Relaxed structures: NbWCo6

In NbWCo6, the spins of the Co atoms were started parallel, alternating in sign from one plane of Co to the next, or absent. The atoms, the lattice and the sizes of the moments relaxed in each state.

NbWCo6 (P-6m2), spins ferromagnetic, relaxed in PBE (Quantum ESPRESSO):
{"group": "P-6m2", "cell": {"a": 5.13, "c": 4.12}, "sites": [["Co", "3j", 0.1747, 0.3495, 0], ["Co", "3k", 0.0101, 0.5051, 0.5], ["Nb", "1b", 0, 0, 0.5], ["W", "1e", "2/3", "1/3", 0]]}

NbWCo6 (P-6m2), spins alternating (0001) planes, relaxed in PBE (Quantum ESPRESSO):
{"group": "P-6m2", "cell": {"a": 5.129, "c": 4.113}, "sites": [["Co", "3j", 0.5084, 0.0169, 0], ["Co", "3k", 0.3441, 0.1721, 0.5], ["Nb", "1d", "1/3", "2/3", 0.5], ["W", "1a", 0, 0, 0]]}

NbWCo6 (P-6m2), no spin, relaxed in PBE (Quantum ESPRESSO):
{"group": "P-6m2", "cell": {"a": 5.128, "c": 4.112}, "sites": [["Co", "3j", 0.1751, 0.3502, 0], ["Co", "3k", 0.0108, 0.5054, 0.5], ["Nb", "1b", 0, 0, 0.5], ["W", "1e", "2/3", "1/3", 0]]}
